Relaxed structures: IrRu5

Hydrostatic pressure was applied to IrRu5. The atoms and the lattice relaxed at each pressure.

IrRu5 (Cmmm), relaxed in r2SCAN (VASP):
{"group": "Cmmm", "cell": {"a": 3.801, "b": 11.394, "c": 3.799}, "sites": [["Ir", "2c", 0, 0.5, 0.5], ["Ru", "2a", 0, 0, 0], ["Ru", "4i", 0, 0.3324, 0], ["Ru", "4j", 0, 0.1676, 0.5]]}

IrRu5 (Cmmm), at 3 GPa, relaxed in r2SCAN (VASP):
{"group": "Cmmm", "cell": {"a": 3.79, "b": 11.36, "c": 3.789}, "sites": [["Ir", "2c", 0, 0.5, 0.5], ["Ru", "2a", 0, 0, 0], ["Ru", "4i", 0, 0.3324, 0], ["Ru", "4j", 0, 0.1676, 0.5]]}

IrRu5 (Cmmm), at 3 GPa, relaxed in PBEsol (GPAW):
{"group": "Cmmm", "cell": {"a": 3.766, "b": 11.291, "c": 3.764}, "sites": [["Ir", "2c", 0, 0.5, 0.5], ["Ru", "2a", 0, 0, 0], ["Ru", "4i", 0, 0.3325, 0], ["Ru", "4j", 0, 0.1675, 0.5]]}

IrRu5 (Cmmm), at 6 GPa, relaxed in r2SCAN (VASP):
{"group": "Cmmm", "cell": {"a": 3.78, "b": 11.328, "c": 3.778}, "sites": [["Ir", "2c", 0, 0.5, 0.5], ["Ru", "2a", 0, 0, 0], ["Ru", "4i", 0, 0.3324, 0], ["Ru", "4j", 0, 0.1676, 0.5]]}

IrRu5 (Cmmm), at 6 GPa, relaxed in PBEsol (GPAW):
{"group": "Cmmm", "cell": {"a": 3.756, "b": 11.261, "c": 3.754}, "sites": [["Ir", "2c", 0, 0.5, 0.5], ["Ru", "2a", 0, 0, 0], ["Ru", "4i", 0, 0.3324, 0], ["Ru", "4j", 0, 0.1675, 0.5]]}

IrRu5 (Cmmm), at 9 GPa, relaxed in r2SCAN (VASP):
{"group": "Cmmm", "cell": {"a": 3.77, "b": 11.299, "c": 3.768}, "sites": [["Ir", "2c", 0, 0.5, 0.5], ["Ru", "2a", 0, 0, 0], ["Ru", "4i", 0, 0.3324, 0], ["Ru", "4j", 0, 0.1676, 0.5]]}

IrRu5 (Cmmm), at 9 GPa, relaxed in PBEsol (GPAW):
{"group": "Cmmm", "cell": {"a": 3.746, "b": 11.232, "c": 3.745}, "sites": [["Ir", "2c", 0, 0.5, 0.5], ["Ru", "2a", 0, 0, 0], ["Ru", "4i", 0, 0.3324, 0], ["Ru", "4j", 0, 0.1675, 0.5]]}

IrRu5 (Cmmm), at 12 GPa, relaxed in r2SCAN (VASP):
{"group": "Cmmm", "cell": {"a": 3.76, "b": 11.271, "c": 3.759}, "sites": [["Ir", "2c", 0, 0.5, 0.5], ["Ru", "2a", 0, 0, 0], ["Ru", "4i", 0, 0.3324, 0], ["Ru", "4j", 0, 0.1676, 0.5]]}

IrRu5 (Cmmm), at 12 GPa, relaxed in PBEsol (GPAW):
{"group": "Cmmm", "cell": {"a": 3.737, "b": 11.204, "c": 3.735}, "sites": [["Ir", "2c", 0, 0.5, 0.5], ["Ru", "2a", 0, 0, 0], ["Ru", "4i", 0, 0.3324, 0], ["Ru", "4j", 0, 0.1676, 0.5]]}
